Relaxed structures: MoFe4Pt

In MoFe4Pt, one Mo atom in 4 was replaced by Mn or Pb. All runs used one cell of 24 atoms, in which the atoms and the lattice relaxed.

MoFe4Pt (F-43m), spin-polarized, relaxed in BEEF-vdW (VASP) (doubtful):
{"group": "F-43m", "cell": {"a": 6.712}, "sites": [["Fe", "16e", 0.1251, 0.1251, 0.6251], ["Mo", "4a", 0, 0, 0], ["Pt", "4c", 0.25, 0.25, 0.25]]}

Mn substituting for Mo in MoFe4Pt (F-43m), 1 in 4, spin-polarized, relaxed in r2SCAN (our DFT code) (doubtful):
{"group": "P-43m", "cell": {"a": 6.763}, "sites": [["Fe", "4e", 0.3749, 0.3749, 0.6251], ["Fe", "12i", 0.1265, 0.1265, 0.6244], ["Mn", "1a", 0, 0, 0], ["Mo", "3c", 0, 0.5, 0.5], ["Pt", "4e", 0.2481, 0.2481, 0.2481]]}

Mn substituting for Mo in MoFe4Pt (F-43m), 1 in 4, spin-polarized, relaxed in PBEsol (our DFT code) (doubtful):
{"group": "P-43m", "cell": {"a": 6.586}, "sites": [["Fe", "4e", 0.3759, 0.3759, 0.6241], ["Fe", "12i", 0.1258, 0.1258, 0.6238], ["Mn", "1a", 0, 0, 0], ["Mo", "3c", 0, 0.5, 0.5], ["Pt", "4e", 0.2498, 0.2498, 0.2498]]}

Mn substituting for Mo in MoFe4Pt (F-43m), 1 in 4, spin-polarized, relaxed in BEEF-vdW (VASP) (doubtful):
{"group": "P-43m", "cell": {"a": 6.734}, "sites": [["Fe", "4e", 0.376, 0.376, 0.624], ["Fe", "12i", 0.1272, 0.1272, 0.6233], ["Mn", "1a", 0, 0, 0], ["Mo", "3c", 0, 0.5, 0.5], ["Pt", "4e", 0.2493, 0.2493, 0.2493]]}

Mn substituting for Mo in MoFe4Pt (F-43m), 1 in 4, spin-polarized, relaxed in r2SCAN+rVV10 (our DFT code) (doubtful):
{"group": "P-43m", "cell": {"a": 6.736}, "sites": [["Fe", "4e", 0.3749, 0.3749, 0.6251], ["Fe", "12i", 0.1265, 0.1265, 0.6245], ["Mn", "1a", 0, 0, 0], ["Mo", "3c", 0, 0.5, 0.5], ["Pt", "4e", 0.2482, 0.2482, 0.2482]]}

Pb substituting for Mo in MoFe4Pt (F-43m), 1 in 4, spin-polarized, relaxed in r2SCAN (our DFT code) (doubtful):
{"group": "P-43m", "cell": {"a": 6.822}, "sites": [["Fe", "4e", 0.3749, 0.3749, 0.6251], ["Fe", "12i", 0.1281, 0.1281, 0.6212], ["Mo", "3c", 0, 0.5, 0.5], ["Pb", "1a", 0, 0, 0], ["Pt", "4e", 0.2568, 0.2568, 0.2568]]}

Pb substituting for Mo in MoFe4Pt (F-43m), 1 in 4, spin-polarized, relaxed in PBEsol (our DFT code) (doubtful):
{"group": "P-43m", "cell": {"a": 6.662}, "sites": [["Fe", "4e", 0.3765, 0.3765, 0.6235], ["Fe", "12i", 0.1277, 0.1277, 0.6197], ["Mo", "3c", 0, 0.5, 0.5], ["Pb", "1a", 0, 0, 0], ["Pt", "4e", 0.2577, 0.2577, 0.2577]]}

Pb substituting for Mo in MoFe4Pt (F-43m), 1 in 4, spin-polarized, relaxed in BEEF-vdW (VASP) (doubtful):
{"group": "P-43m", "cell": {"a": 6.808}, "sites": [["Fe", "4e", 0.3757, 0.3757, 0.6243], ["Fe", "12i", 0.1284, 0.1284, 0.6202], ["Mo", "3c", 0, 0.5, 0.5], ["Pb", "1a", 0, 0, 0], ["Pt", "4e", 0.2575, 0.2575, 0.2575]]}

Pb substituting for Mo in MoFe4Pt (F-43m), 1 in 4, spin-polarized, relaxed in r2SCAN+rVV10 (our DFT code) (doubtful):
{"group": "P-43m", "cell": {"a": 6.795}, "sites": [["Fe", "4e", 0.3749, 0.3749, 0.6251], ["Fe", "12i", 0.128, 0.128, 0.6213], ["Mo", "3c", 0, 0.5, 0.5], ["Pb", "1a", 0, 0, 0], ["Pt", "4e", 0.2565, 0.2565, 0.2565]]}
